Relaxed structures: Al6PAs5

One point defect at a time was put into Al6PAs5: P-on-Al antisite (next to 3 As and 1 P); Al vacancy (next to 4 As); As vacancy (site 3 of 3). The perfect cell has 48 atoms. Its lattice was held, and the atoms relaxed.

Al6PAs5 (C222), relaxed in HSE06:
{"group": "C222", "cell": {"a": 5.647, "b": 16.938, "c": 5.647}, "sites": [["Al", "4k", 0.25, 0.25, 0.7526], ["Al", "8l", 0.2453, 0.0814, 0.2555], ["As", "2b", 0, 0.5, 0], ["As", "4g", 0, 0.1652, 0], ["As", "4h", 0, 0.3338, 0.5], ["P", "2d", 0, 0, 0.5]]}

A neutral P-on-Al antisite (next to 3 As and 1 P) in Al6PAs5 (C222), 48-atom cell, relaxed in HSE06:
48
Lattice="2.8236 -8.4692 5.6472 2.8236 8.4692 5.6472 -11.2946 0 0" pbc="T T T"
As -5.641 0.006 0.014
Al -9.884 -1.36 1.414
Al -7.108 1.38 1.437
Al -1.436 1.386 1.438
Al -4.207 -1.365 1.458
P -8.569 0.065 2.743
As -5.618 -2.85 2.837
As 0.001 -2.81 2.813
P -2.815 0.003 2.828
As -5.651 2.801 2.823
As -0.022 2.84 2.822
Al 1.423 -4.226 4.226
P -7.072 -1.371 4.206
Al -1.434 -1.382 4.205
Al -4.21 1.368 4.204
Al 1.415 1.395 4.18
Al -4.212 -4.25 4.267
Al -7.048 4.223 4.262
Al -1.429 4.248 4.252
As -5.648 -5.67 5.633
As 0.013 -5.658 5.64
As -0.005 0.009 5.638
As 2.82 2.786 5.641
As -5.646 5.679 5.65
As -8.442 -2.811 5.658
As -2.811 -2.804 5.655
As -5.598 -0.018 5.706
As -2.835 2.801 5.652
As -0.012 5.667 5.66
Al -4.251 4.237 7.049
Al 1.414 4.228 7.044
Al -7.031 -4.248 7.057
Al -1.405 -4.243 7.05
Al -4.174 -1.403 7.132
Al 1.44 -1.359 7.074
Al -7.099 1.365 7.089
Al -1.442 1.38 7.092
As -5.64 -2.826 8.489
As 0.004 -2.803 8.457
P -2.806 0.002 8.49
P 2.816 -0.007 8.468
As -5.652 2.804 8.46
As 0.008 2.805 8.471
Al 4.19 -1.389 9.844
Al -4.214 1.374 9.848
Al -1.422 -1.374 9.861
Al 1.445 1.377 9.856
As 5.617 0.001 11.267

A neutral P-on-Al antisite (next to 3 As and 1 P) in Al6PAs5 (C222), 48-atom cell, relaxed in PBEsol:
48
Lattice="2.82 -8.4578 5.64 2.82 8.4578 5.64 -11.2802 0 0" pbc="T T T"
As -5.635 0.003 0.01
Al -9.862 -1.369 1.424
Al -4.199 -1.366 1.448
Al -7.086 1.376 1.44
Al -1.432 1.382 1.438
As -5.612 -2.847 2.811
As -0.002 -2.809 2.813
P -8.521 0.038 2.774
P -2.812 0.001 2.82
As -5.642 2.805 2.818
As -0.011 2.826 2.818
Al 1.416 -4.223 4.228
P -7.074 -1.364 4.192
Al -1.434 -1.379 4.199
Al -4.202 1.371 4.191
Al 1.421 1.387 4.189
Al -1.42 4.237 4.245
Al -4.217 -4.24 4.259
Al -7.043 4.222 4.253
As -5.641 -5.669 5.633
As 0.01 -5.656 5.635
As -2.814 -2.796 5.644
As -0.007 0.007 5.636
As -2.827 2.794 5.64
As 2.816 2.788 5.638
As -5.641 5.669 5.641
As -0.008 5.663 5.646
As 2.825 -2.806 5.656
As -5.601 0.005 5.688
Al -7.029 -4.237 7.042
Al -1.405 -4.232 7.036
Al -4.244 4.225 7.032
Al 1.407 4.226 7.035
Al -4.18 -1.392 7.11
Al 1.433 -1.358 7.075
Al -7.091 1.371 7.085
Al -1.442 1.38 7.085
As -5.633 -2.819 8.471
As 0.003 -2.804 8.45
P -2.807 0.001 8.474
P 2.815 -0.005 8.461
As -5.643 2.804 8.454
As 0.003 2.806 8.462
Al -1.425 -1.374 9.846
Al 4.193 -1.384 9.832
Al -4.207 1.371 9.836
Al 1.441 1.375 9.842
As 5.623 -0.001 11.263

A neutral P-on-Al antisite (next to 3 As and 1 P) in Al6PAs5 (C222), 48-atom cell, relaxed in r2SCAN:
48
Lattice="2.8221 -8.4647 5.6441 2.8221 8.4647 5.6441 -11.2884 0 0" pbc="T T T"
As -5.639 0.003 0.012
Al -9.876 -1.368 1.418
Al -4.201 -1.368 1.447
Al -7.095 1.382 1.435
Al -1.434 1.385 1.436
P -8.555 0.062 2.749
As -5.606 -2.857 2.812
As -0.001 -2.81 2.814
P -2.814 0.001 2.824
As -5.646 2.803 2.822
As -0.017 2.831 2.822
Al 1.415 -4.227 4.229
P -7.075 -1.369 4.2
Al -1.434 -1.382 4.204
Al -4.204 1.373 4.198
Al 1.416 1.393 4.19
Al -1.423 4.244 4.248
Al -4.213 -4.246 4.26
Al -7.048 4.223 4.256
As -5.644 -5.666 5.633
As 0.007 -5.659 5.64
As -2.813 -2.802 5.65
As -0.006 0.006 5.639
As -2.828 2.799 5.645
As 2.819 2.789 5.64
As -5.645 5.671 5.647
As 2.826 -2.819 5.667
As -5.592 0.006 5.705
As -0.006 5.665 5.65
Al -1.406 -4.238 7.046
Al -4.247 4.229 7.041
Al 1.411 4.227 7.041
Al -7.032 -4.244 7.053
Al -4.178 -1.398 7.119
Al 1.433 -1.361 7.078
Al -7.093 1.373 7.088
Al -1.44 1.381 7.088
As -5.636 -2.822 8.478
As 0 -2.804 8.459
P -2.807 0.001 8.483
P 2.817 -0.005 8.465
As -5.648 2.807 8.461
As 0.008 2.804 8.467
Al 4.196 -1.387 9.839
Al -4.211 1.376 9.845
Al -1.426 -1.376 9.858
Al 1.442 1.375 9.852
As 5.622 0.001 11.266

A neutral Al vacancy (next to 4 As) in Al6PAs5 (C222), 48-atom cell, spin-polarized, relaxed in HSE06:
47
Lattice="2.8236 -8.4692 5.6472 2.8236 8.4692 5.6472 -11.2946 0 0" pbc="T T T"
As -0.003 -0.019 0.018
Al -4.2 -1.371 1.448
Al -7.071 1.386 1.442
Al -1.437 1.398 1.428
Al -9.834 -1.388 1.462
As -5.644 -2.805 2.827
As 0.013 -2.815 2.841
P -8.462 0.011 2.823
P -2.819 0.01 2.822
As -5.623 2.825 2.805
As -0.007 2.81 2.836
Al -7.121 -1.405 4.201
Al -1.431 -1.374 4.214
Al -4.218 1.375 4.205
Al 1.438 1.377 4.207
Al -7.055 4.239 4.233
Al -4.235 -4.231 4.254
Al -1.417 4.23 4.268
As -2.798 -8.449 5.645
As 0.061 -5.623 5.596
As 2.756 -2.856 5.592
As -8.462 2.798 5.639
As -5.644 5.679 5.64
As -5.645 -5.672 5.653
As -2.825 -2.791 5.65
As -5.665 -0.01 5.651
As -0.003 0.007 5.657
As -2.847 2.794 5.668
As 0.01 5.666 5.665
Al -7.1 -4.247 7.017
Al -1.373 -4.22 7.014
Al -4.218 -1.38 7.094
Al 1.432 -1.405 7.068
Al -7.103 1.38 7.103
Al -1.447 1.379 7.1
Al 1.432 4.218 7.063
Al -4.255 4.252 7.068
As -5.669 -2.823 8.453
As 0.004 -2.812 8.483
P -2.833 0 8.477
P 2.819 -0.021 8.46
As -5.657 2.807 8.487
As -0.003 2.813 8.474
Al 1.474 1.402 9.834
Al -1.428 -1.365 9.854
Al 4.208 -1.386 9.852
Al -4.216 1.376 9.874

A neutral Al vacancy (next to 4 As) in Al6PAs5 (C222), 48-atom cell, spin-polarized, relaxed in PBEsol (doubtful):
47
Lattice="2.82 -8.4578 5.64 2.82 8.4578 5.64 -11.2802 0 0" pbc="T T T"
As -0.012 -0.026 0.021
Al -4.204 -1.377 1.447
Al -7.067 1.386 1.434
Al -1.457 1.42 1.391
Al -9.851 -1.411 1.496
As -5.663 -2.802 2.838
P -8.456 0.015 2.82
P -2.807 0.014 2.797
As -5.585 2.821 2.768
As -0.022 2.816 2.826
As 0.137 -2.908 2.949
Al -4.23 -4.227 4.247
Al -7.151 -1.411 4.232
Al -1.382 -1.395 4.157
Al -4.21 1.362 4.197
Al 1.435 1.388 4.201
Al -7.029 4.228 4.212
Al -1.432 4.219 4.282
As 0.219 -5.529 5.426
As 2.656 -2.915 5.502
As -2.789 -8.437 5.63
As -5.658 -5.666 5.639
As -2.796 -2.786 5.622
As -0.003 0.008 5.642
As -8.438 2.801 5.636
As -5.663 0.001 5.664
As -2.876 2.793 5.694
As 0.014 5.646 5.672
As -5.642 5.665 5.651
Al -1.306 -4.244 6.936
Al -7.13 -4.213 6.976
Al 1.452 -1.416 7.032
Al -4.201 -1.385 7.08
Al -7.068 1.411 7.132
Al -1.443 1.378 7.094
Al -4.325 4.204 7.136
Al 1.482 4.251 7.09
As -5.661 -2.831 8.427
P 2.826 -0.026 8.441
As 0.009 -2.814 8.456
P -2.836 0.003 8.47
As 0.017 2.812 8.46
As -5.831 2.91 8.661
Al -1.429 -1.369 9.84
Al 4.201 -1.396 9.837
Al -4.252 1.392 9.835
Al 1.505 1.412 9.834

A neutral Al vacancy (next to 4 As) in Al6PAs5 (C222), 48-atom cell, spin-polarized, relaxed in r2SCAN:
47
Lattice="2.8221 -8.4647 5.6441 2.8221 8.4647 5.6441 -11.2884 0 0" pbc="T T T"
As -0.002 -0.018 0.016
Al -4.199 -1.372 1.445
Al -7.069 1.386 1.439
Al -1.436 1.399 1.425
Al -9.834 -1.392 1.462
As -5.641 -2.805 2.823
As 0.013 -2.815 2.842
P -8.459 0.01 2.82
P -2.818 0.009 2.82
As -5.624 2.823 2.805
As -0.005 2.808 2.833
Al -7.114 -1.403 4.198
Al -1.427 -1.378 4.21
Al -4.216 1.377 4.203
Al 1.437 1.378 4.206
Al -7.052 4.237 4.233
Al -4.233 -4.228 4.251
Al -1.415 4.228 4.262
As -2.8 -8.448 5.642
As -5.642 -5.668 5.648
As 0.053 -5.625 5.596
As -2.823 -2.79 5.647
As 2.766 -2.846 5.594
As -5.66 -0.008 5.648
As -8.459 2.798 5.638
As -5.64 5.672 5.64
As -0.003 0.007 5.653
As -2.843 2.793 5.664
As 0.009 5.662 5.66
Al -7.094 -4.243 7.014
Al -1.373 -4.222 7.011
Al -4.215 -1.38 7.088
Al 1.432 -1.406 7.062
Al -7.095 1.385 7.101
Al -1.444 1.379 7.094
Al -4.255 4.243 7.068
Al 1.433 4.22 7.062
As -5.664 -2.819 8.45
As 0.004 -2.812 8.476
P -2.83 -0.001 8.472
P 2.817 -0.018 8.455
As -5.656 2.808 8.486
As -0.004 2.813 8.468
Al -1.427 -1.37 9.85
Al 4.205 -1.384 9.847
Al 1.469 1.403 9.831
Al -4.216 1.38 9.865

A neutral As vacancy (site 3 of 3) in Al6PAs5 (C222), 48-atom cell, spin-polarized, relaxed in HSE06:
{"group": "C2", "cell": {"a": 12.628, "b": 16.938, "c": 11.295, "beta": 116.57}, "sites": [["Al", "4c", 0.1007, 0.3302, 0.9447], ["Al", "4c", 0.1041, 0.5015, 0.156], ["Al", "4c", 0.1214, 0.6689, 0.4371], ["Al", "4c", 0.1218, 0.3319, 0.43], ["Al", "4c", 0.1227, 0.8328, 0.685], ["Al", "4c", 0.1229, 0.1688, 0.6886], ["Al", "4c", 0.1234, 0.1656, 0.1912], ["Al", "4c", 0.125, 0.6715, 0.9394], ["Al", "4c", 0.1257, 0.4984, 0.691], ["Al", "4c", 0.1265, 0.9986, 0.9359], ["Al", "4c", 0.1288, 0.8325, 0.1818], ["Al", "4c", 0.1336, 0.9994, 0.4487], ["As", "2a", 0, 0.0815, 0], ["As", "2b", 0, 0.0835, 0.5], ["As", "2b", 0, 0.4154, 0.5], ["As", "4c", 0.003, 0.585, 0.7536], ["As", "4c", 0.0071, 0.9163, 0.2545], ["As", "4c", 0.2376, 0.418, 0.3548], ["As", "4c", 0.2382, 0.4125, 0.883], ["As", "4c", 0.247, 0.5827, 0.6223], ["As", "4c", 0.2471, 0.2505, 0.1271], ["As", "4c", 0.2485, 0.5851, 0.1233], ["As", "4c", 0.2491, 0.251, 0.6235], ["P", "2a", 0, 0.7518, 0], ["P", "2b", 0, 0.7513, 0.5], ["P", "4c", 0.001, 0.2489, 0.2481]]}

A neutral As vacancy (site 3 of 3) in Al6PAs5 (C222), 48-atom cell, spin-polarized, relaxed in PBEsol:
{"group": "C2", "cell": {"a": 12.611, "b": 16.916, "c": 11.28, "beta": 116.57}, "sites": [["Al", "4c", 0.0982, 0.8312, 0.4459], ["Al", "4c", 0.0996, 0.0004, 0.6496], ["Al", "4c", 0.121, 0.1688, 0.9365], ["Al", "4c", 0.1216, 0.832, 0.9291], ["Al", "4c", 0.1228, 0.333, 0.1851], ["Al", "4c", 0.1232, 0.6653, 0.6914], ["Al", "4c", 0.1234, 0.6687, 0.1888], ["Al", "4c", 0.1256, 0.1719, 0.44], ["Al", "4c", 0.126, 0.9983, 0.1916], ["Al", "4c", 0.1265, 0.4985, 0.4354], ["Al", "4c", 0.1294, 0.3327, 0.6817], ["Al", "4c", 0.1348, 0.4993, 0.9505], ["As", "2a", 0, 0.5836, 0], ["As", "2a", 0, 0.9153, 0], ["As", "2b", 0, 0.5812, 0.5], ["As", "4c", 0.0035, 0.085, 0.2548], ["As", "4c", 0.0081, 0.4164, 0.7555], ["As", "4c", 0.2357, 0.9186, 0.8517], ["As", "4c", 0.2373, 0.912, 0.3841], ["As", "4c", 0.2464, 0.7508, 0.6269], ["As", "4c", 0.2466, 0.0826, 0.1219], ["As", "4c", 0.2478, 0.0847, 0.6235], ["As", "4c", 0.249, 0.7511, 0.1232], ["P", "2a", 0, 0.2513, 0], ["P", "2b", 0, 0.252, 0.5], ["P", "4c", 0.0002, 0.7489, 0.747]]}

A neutral As vacancy (site 3 of 3) in Al6PAs5 (C222), 48-atom cell, spin-polarized, relaxed in r2SCAN:
{"group": "C2", "cell": {"a": 12.621, "b": 16.929, "c": 11.288, "beta": 116.57}, "sites": [["Al", "4c", 0.102, 0.3304, 0.944], ["Al", "4c", 0.104, 0.5012, 0.156], ["Al", "4c", 0.1215, 0.6688, 0.437], ["Al", "4c", 0.122, 0.332, 0.4303], ["Al", "4c", 0.1228, 0.8328, 0.6851], ["Al", "4c", 0.1231, 0.1687, 0.6886], ["Al", "4c", 0.1235, 0.1656, 0.1911], ["Al", "4c", 0.1251, 0.6713, 0.9393], ["Al", "4c", 0.1257, 0.4986, 0.6908], ["Al", "4c", 0.1264, 0.9988, 0.9358], ["Al", "4c", 0.1285, 0.8325, 0.1821], ["Al", "4c", 0.1333, 0.9994, 0.4484], ["As", "2a", 0, 0.0816, 0], ["As", "2b", 0, 0.0835, 0.5], ["As", "2b", 0, 0.4154, 0.5], ["As", "4c", 0.0028, 0.5849, 0.7536], ["As", "4c", 0.0068, 0.9163, 0.2545], ["As", "4c", 0.2379, 0.418, 0.3554], ["As", "4c", 0.239, 0.4128, 0.8826], ["As", "4c", 0.2471, 0.5827, 0.6224], ["As", "4c", 0.2472, 0.2506, 0.1269], ["As", "4c", 0.2484, 0.585, 0.1233], ["As", "4c", 0.2491, 0.2509, 0.6236], ["P", "2a", 0, 0.7517, 0], ["P", "2b", 0, 0.7513, 0.5], ["P", "4c", 0.0009, 0.2489, 0.2483]]}
